Relaxed structures: Pb4SnS4Se

In Pb4SnS4Se, a fraction x of the Se atoms was replaced by Te. Every composition used one cell of 20 atoms with 2 of these sites, and the atoms and the lattice relaxed.

Pb4SnS4Se (I4mm), relaxed in HSE06 (VASP):
{"group": "I4mm", "cell": {"a": 4.237, "c": 30.233}, "sites": [["Pb", "2a", 0, 0, 0.1956], ["Pb", "2a", 0, 0, 0.4026], ["Pb", "2a", 0, 0, 0.5963], ["Pb", "2a", 0, 0, 0.7938], ["S", "2a", 0, 0, 0.1029], ["S", "2a", 0, 0, 0.5005], ["S", "2a", 0, 0, 0.7003], ["S", "2a", 0, 0, 0.9084], ["Se", "2a", 0, 0, 0.3031], ["Sn", "2a", 0, 0, 0.9966]]}

Pb4SnS4Se (I4mm), relaxed in PBEsol (VASP):
{"group": "I4mm", "cell": {"a": 4.158, "c": 29.758}, "sites": [["Pb", "2a", 0, 0, 0.1972], ["Pb", "2a", 0, 0, 0.4029], ["Pb", "2a", 0, 0, 0.5992], ["Pb", "2a", 0, 0, 0.8002], ["S", "2a", 0, 0, 0.0977], ["S", "2a", 0, 0, 0.5007], ["S", "2a", 0, 0, 0.6993], ["S", "2a", 0, 0, 0.9029], ["Se", "2a", 0, 0, 0.3], ["Sn", "2a", 0, 0, 0.9998]]}

Pb4SnS4Se (I4mm), relaxed in r2SCAN (VASP):
{"group": "I4mm", "cell": {"a": 4.211, "c": 30.234}, "sites": [["Pb", "2a", 0, 0, 0.1961], ["Pb", "2a", 0, 0, 0.4024], ["Pb", "2a", 0, 0, 0.5976], ["Pb", "2a", 0, 0, 0.797], ["S", "2a", 0, 0, 0.1004], ["S", "2a", 0, 0, 0.5009], ["S", "2a", 0, 0, 0.7005], ["S", "2a", 0, 0, 0.906], ["Se", "2a", 0, 0, 0.3014], ["Sn", "2a", 0, 0, 0.9977]]}

Pb8Sn2S8TeSe (Amm2), unstable to distortion according to a learned potential, relaxed in PBEsol (VASP):
{"group": "Amm2", "cell": {"a": 5.935, "b": 5.935, "c": 29.93}, "sites": [["Pb", "2a", 0, 0, 0.2016], ["Pb", "2a", 0, 0, 0.4018], ["Pb", "2a", 0, 0, 0.5975], ["Pb", "2a", 0, 0, 0.8029], ["Pb", "2b", 0.5, 0, 0.0935], ["Pb", "2b", 0.5, 0, 0.3063], ["Pb", "2b", 0.5, 0, 0.7004], ["Pb", "2b", 0.5, 0, 0.9005], ["S", "2a", 0, 0, 0.0955], ["S", "2a", 0, 0, 0.3011], ["S", "2a", 0, 0, 0.4993], ["S", "2a", 0, 0, 0.9013], ["S", "2b", 0.5, 0, 0.4033], ["S", "2b", 0.5, 0, 0.5963], ["S", "2b", 0.5, 0, 0.8007], ["S", "2b", 0.5, 0, 0.9977], ["Se", "2a", 0, 0, 0.6996], ["Sn", "2a", 0, 0, 0.0005], ["Sn", "2b", 0.5, 0, 0.5006], ["Te", "2b", 0.5, 0, 0.1995]]}

Pb8Sn2S8TeSe (Amm2), unstable to distortion according to a learned potential, relaxed in r2SCAN (VASP):
{"group": "Amm2", "cell": {"a": 6.007, "b": 6.008, "c": 30.643}, "sites": [["Pb", "2a", 0, 0, 0.2077], ["Pb", "2a", 0, 0, 0.4044], ["Pb", "2a", 0, 0, 0.5985], ["Pb", "2a", 0, 0, 0.8051], ["Pb", "2b", 0.5, 0, 0.0927], ["Pb", "2b", 0.5, 0, 0.3071], ["Pb", "2b", 0.5, 0, 0.7069], ["Pb", "2b", 0.5, 0, 0.9027], ["S", "2a", 0, 0, 0.0907], ["S", "2a", 0, 0, 0.3007], ["S", "2a", 0, 0, 0.4988], ["S", "2a", 0, 0, 0.8977], ["S", "2b", 0.5, 0, 0.3993], ["S", "2b", 0.5, 0, 0.5912], ["S", "2b", 0.5, 0, 0.8003], ["S", "2b", 0.5, 0, 0.997], ["Se", "2a", 0, 0, 0.6978], ["Sn", "2a", 0, 0, 0.0027], ["Sn", "2b", 0.5, 0, 0.5027], ["Te", "2b", 0.5, 0, 0.1959]]}

Pb4SnS4Te (I4mm), relaxed in HSE06 (VASP):
{"group": "I4mm", "cell": {"a": 4.244, "c": 31.996}, "sites": [["Pb", "2a", 0, 0, 0.1885], ["Pb", "2a", 0, 0, 0.4118], ["Pb", "2a", 0, 0, 0.5953], ["Pb", "2a", 0, 0, 0.7803], ["S", "2a", 0, 0, 0.104], ["S", "2a", 0, 0, 0.5023], ["S", "2a", 0, 0, 0.6899], ["S", "2a", 0, 0, 0.9189], ["Sn", "2a", 0, 0, 0.9995], ["Te", "2a", 0, 0, 0.3095]]}

Pb4SnS4Te (I4mm), relaxed in PBEsol (VASP):
{"group": "I4mm", "cell": {"a": 4.168, "c": 31.721}, "sites": [["Pb", "2a", 0, 0, 0.1879], ["Pb", "2a", 0, 0, 0.4105], ["Pb", "2a", 0, 0, 0.5945], ["Pb", "2a", 0, 0, 0.7811], ["S", "2a", 0, 0, 0.1012], ["S", "2a", 0, 0, 0.5049], ["S", "2a", 0, 0, 0.6917], ["S", "2a", 0, 0, 0.9163], ["Sn", "2a", 0, 0, 0], ["Te", "2a", 0, 0, 0.3119]]}

Pb4SnS4Te (I4mm), relaxed in r2SCAN (VASP):
{"group": "I4mm", "cell": {"a": 4.227, "c": 32.134}, "sites": [["Pb", "2a", 0, 0, 0.1878], ["Pb", "2a", 0, 0, 0.4102], ["Pb", "2a", 0, 0, 0.5941], ["Pb", "2a", 0, 0, 0.7812], ["S", "2a", 0, 0, 0.1025], ["S", "2a", 0, 0, 0.5045], ["S", "2a", 0, 0, 0.692], ["S", "2a", 0, 0, 0.9171], ["Sn", "2a", 0, 0, 0.9991], ["Te", "2a", 0, 0, 0.3114]]}
